Relaxed structures: GeO2

Films of GeO2 with (100) faces were cut to different thicknesses. Each has the bulk's composition, and bare surfaces. The in-plane lattice was held at the bulk's, and all atoms relaxed.

The (100) surface of GeO2 (P43212), 5.0 Å film, relaxed in PBEsol (GPAW):
12
Lattice="4.9546 0 0 0 7.21 0 0 0 16.3083" pbc="T T F"
O 1.195 3.308 7.022
O 3.672 5.704 7.022
O 1.098 0.228 7.114
O 3.575 1.574 7.114
Ge 4.366 0.051 7.605
Ge 1.889 1.752 7.605
Ge 0.588 3.656 8.703
Ge 3.066 5.357 8.703
O 3.857 3.833 9.194
O 1.38 5.179 9.194
O 1.282 2.099 9.286
O 3.76 6.913 9.286

The (100) surface of GeO2 (P43212), 7.5 Å film, relaxed in PBEsol (GPAW):
18
Lattice="4.9546 0 0 0 7.21 0 0 0 18.7988" pbc="T T F"
O 0.882 0.278 6.937
O 3.359 1.525 6.937
Ge 4.304 0.282 7.793
Ge 1.827 1.52 7.793
O 0.992 3.067 7.868
O 3.469 5.946 7.868
O 2.256 0.814 9.399
O 4.734 0.989 9.399
Ge 0.313 3.665 9.399
O 3.498 3.69 9.399
O 1.02 5.323 9.399
Ge 2.79 5.347 9.399
O 0.992 3.067 10.931
O 3.469 5.946 10.931
Ge 4.304 0.282 11.005
Ge 1.827 1.52 11.005
O 0.882 0.278 11.862
O 3.359 1.525 11.862

The (100) surface of GeO2 (P43212), 10.0 Å film, relaxed in PBEsol (GPAW):
24
Lattice="4.9546 0 0 0 7.21 0 0 0 21.2893" pbc="T T F"
O 2.07 3.525 7.018
O 1.179 0.356 7.284
O 3.789 5.826 7.294
O 3.703 1.509 7.485
Ge 2.003 1.883 7.741
Ge 4.543 0.057 8.032
Ge 2.829 4.657 8.196
O 1.391 5.146 9.169
O 1.212 2.149 9.316
O 3.775 3.773 9.426
O 4.144 7.056 9.734
Ge 0.533 3.718 9.84
Ge 4.422 0.113 11.449
O 0.81 3.451 11.555
O 1.179 0.168 11.863
O 3.743 5.754 11.973
O 3.563 1.541 12.12
Ge 2.126 1.052 13.094
Ge 0.411 3.662 13.257
Ge 2.952 5.488 13.549
O 1.252 5.114 13.804
O 1.165 2.221 13.996
O 3.775 3.961 14.005
O 2.885 7.13 14.271
